Relaxed structures: PbO

In a sheet of PbO, every Pb atom was replaced by Ge, Sr or Sn. Each began in the structure of PbO, and the atoms and the in-plane lattice relaxed within its symmetry.

A sheet of PbO, relaxed in PBEsol (GPAW):
8
Lattice="5.5612 0 0 0 4.6954 0 0 0 15.7342" pbc="T T F"
Pb 5.491 1.174 6.513
Pb 2.851 3.522 6.513
O 3.301 1.174 7.08
O 5.041 3.522 7.08
O 0.52 1.174 8.654
O 2.26 3.522 8.654
Pb 2.711 1.174 9.221
Pb 0.07 3.522 9.221

A sheet of GeO, unstable to distortion according to a learned potential, relaxed in r2SCAN (VASP) (doubtful):
8
Lattice="5.1106 0 0 0 4.3945 0 0 0 15.1863" pbc="T T F"
Ge 4.944 1.099 6.422
Ge 2.722 3.296 6.422
O 3.089 1.099 6.98
O 4.577 3.296 6.98
O 0.533 1.099 8.206
O 2.022 3.296 8.206
Ge 2.388 1.099 8.764
Ge 0.167 3.296 8.764

A sheet of GeO, unstable to distortion according to a learned potential, relaxed in PBE (VASP):
8
Lattice="5.2014 0 0 0 4.4866 0 0 0 15.1863" pbc="T T F"
Ge 5.025 1.122 6.42
Ge 2.777 3.365 6.42
O 3.132 1.122 6.952
O 4.67 3.365 6.952
O 0.531 1.122 8.234
O 2.069 3.365 8.234
Ge 2.425 1.122 8.767
Ge 0.176 3.365 8.767

A sheet of GeO, unstable to distortion according to a learned potential, relaxed in PBEsol (GPAW):
8
Lattice="5.0616 0 0 0 4.3278 0 0 0 15.1863" pbc="T T F"
Ge 4.929 1.082 6.412
Ge 2.664 3.246 6.412
O 3.038 1.082 6.942
O 4.555 3.246 6.942
O 0.507 1.082 8.244
O 2.024 3.246 8.244
Ge 2.398 1.082 8.774
Ge 0.133 3.246 8.774

A sheet of SrO, relaxed in r2SCAN (VASP):
8
Lattice="5.0447 0 0 0 5.0454 0 0 0 15.6964" pbc="T T F"
Sr 0 1.261 6.561
Sr 2.522 3.784 6.561
O 2.522 1.261 6.664
O 0 3.784 6.664
O 0 1.261 9.032
O 2.522 3.784 9.032
Sr 2.522 1.261 9.135
Sr 0 3.784 9.135

A sheet of SrO, relaxed in PBE (VASP):
8
Lattice="5.0752 0 0 0 5.0752 0 0 0 15.6964" pbc="T T F"
Sr 0 1.269 6.556
Sr 2.538 3.806 6.556
O 2.538 1.269 6.655
O 0 3.806 6.655
O 0 1.269 9.042
O 2.538 3.806 9.042
Sr 2.538 1.269 9.14
Sr 0 3.806 9.14

A sheet of SrO, relaxed in PBEsol (GPAW):
8
Lattice="5.0094 0 0 0 5.0092 0 0 0 15.6964" pbc="T T F"
Sr 0 1.252 6.571
Sr 2.505 3.757 6.571
O 2.505 1.252 6.679
O 0 3.757 6.679
O 0 1.252 9.018
O 2.505 3.757 9.018
Sr 2.505 1.252 9.125
Sr 0 3.757 9.125

A sheet of SnO, unstable to distortion according to a learned potential, relaxed in r2SCAN (VASP) (doubtful):
8
Lattice="5.6363 0 0 0 4.4295 0 0 0 15.6324" pbc="T T F"
Sn 5.497 1.107 6.492
Sn 2.957 3.322 6.492
O 3.427 1.107 7.156
O 5.028 3.322 7.156
O 0.609 1.107 8.476
O 2.209 3.322 8.476
Sn 2.679 1.107 9.14
Sn 0.139 3.322 9.14

A sheet of SnO, unstable to distortion according to a learned potential, relaxed in PBE (VASP):
8
Lattice="5.7175 0 0 0 4.5301 0 0 0 15.6324" pbc="T T F"
Sn 5.573 1.133 6.491
Sn 3.003 3.398 6.491
O 3.468 1.133 7.126
O 5.108 3.398 7.126
O 0.609 1.133 8.506
O 2.25 3.398 8.506
Sn 2.715 1.133 9.142
Sn 0.144 3.398 9.142

A sheet of SnO, unstable to distortion according to a learned potential, relaxed in PBEsol (GPAW):
8
Lattice="5.5217 0 0 0 4.4189 0 0 0 15.6324" pbc="T T F"
Sn 5.419 1.105 6.492
Sn 2.863 3.314 6.492
O 3.342 1.105 7.13
O 4.94 3.314 7.13
O 0.582 1.105 8.502
O 2.179 3.314 8.502
Sn 2.658 1.105 9.14
Sn 0.102 3.314 9.14

A sheet of SnO, held on the lattice of PbO, relaxed in r2SCAN (VASP):
8
Lattice="5.6547 0 0 0 4.7208 0 0 0 15.7342" pbc="T T F"
Sn 5.477 1.18 6.577
Sn 3.005 3.541 6.577
O 3.429 1.18 7.203
O 5.053 3.541 7.203
O 0.602 1.18 8.531
O 2.226 3.541 8.531
Sn 2.65 1.18 9.158
Sn 0.178 3.541 9.158

A sheet of SnO, held on the lattice of PbO, relaxed in PBE (VASP):
8
Lattice="5.8089 0 0 0 4.8017 0 0 0 15.7342" pbc="T T F"
Sn 5.606 1.2 6.579
Sn 3.108 3.601 6.579
O 3.519 1.2 7.181
O 5.195 3.601 7.181
O 0.614 1.2 8.553
O 2.29 3.601 8.553
Sn 2.701 1.2 9.155
Sn 0.203 3.601 9.155

A sheet of SnO, held on the lattice of PbO, relaxed in PBEsol (GPAW):
8
Lattice="5.5626 0 0 0 4.6946 0 0 0 15.7342" pbc="T T F"
Sn 5.415 1.174 6.579
Sn 2.929 3.521 6.579
O 3.355 1.174 7.174
O 4.989 3.521 7.174
O 0.573 1.174 8.56
O 2.208 3.521 8.56
Sn 2.634 1.174 9.156
Sn 0.147 3.521 9.156
